Computed properties of Li2Mn3NbO8 (C2/m)

The starting structure is Materials Project mp-754248.

Structure relaxed by PBE in the program VASP. Also run on that structure: rSCAN (VASP). Relaxed separately: the machine-learned potential PET-OMat-S.

Computing times, on virtual CPUs of a shared server
Method | k-points | One run
PBE (VASP) | 6×6×6 | 3.6 min on 16 CPUs
rSCAN (VASP) | 6×6×6 | 8.4 min on 16 CPUs
HSE06 (VASP) | 3×3×3 | 29 min on 16 CPUs
PET-OMat-S | n/a | under 1 s on 1 CPU
One run is the wall time to compute the 14-atom cell from scratch, at fixed geometry with those k-points, plus any analysis of its bands, orbitals and charges, which differs between methods.

The formation energy's elemental references include antiferromagnetic fcc Mn. Bulk Li2Mn3NbO8 was computed with one antiparallel order, which can lower its symmetry. At its relaxed geometry under PBE, the parallel order ends about 95 meV per magnetic atom higher, and no other order was tried.

The crystal is monoclinic (C2/m). Its primitive cell in POSCAR format:
Li2Mn3NbO8
1.0
3.0704 5.0344 -0.1086
-3.0704 5.0344 -0.1086
0 -3.4607 5.081
Li O Mn Nb
2 8 3 1
Direct
0.1218 0.1218 0.3856
0.8782 0.8782 0.6144
0.2677 0.2677 0.8107
0.7323 0.7323 0.1893
0.2632 0.2632 0.2687
0.2565 0.7117 0.2435
0.7117 0.2565 0.2435
0.2883 0.7435 0.7565
0.7435 0.2883 0.7565
0.7368 0.7368 0.7313
0 0.5 0
0.5 0 0
0.5 0.5 0
0.5 0.5 0.5

Li has 4 O at 1.93 to 2.13 Å; Mn has 6 O at 1.91 to 2.20 Å; Nb has 6 O at 1.94 to 2.04 Å.

Property | PBE | PET-OMat-S | rSCAN
Band gap (eV) | 0.00 | n/a | 0.26
Formation energy (eV/atom) | −2.034 | n/a | n/a
Spin moment per atom (μB) | 0.28 | n/a | 0.29
Volume per atom (Å³) | 11.06 | 11.46 | n/a

It has no band gap in PBE.

At 0 K, PET-OMat-S finds it unstable, with imaginary vibration at the zone centre (down to 196i cm⁻¹).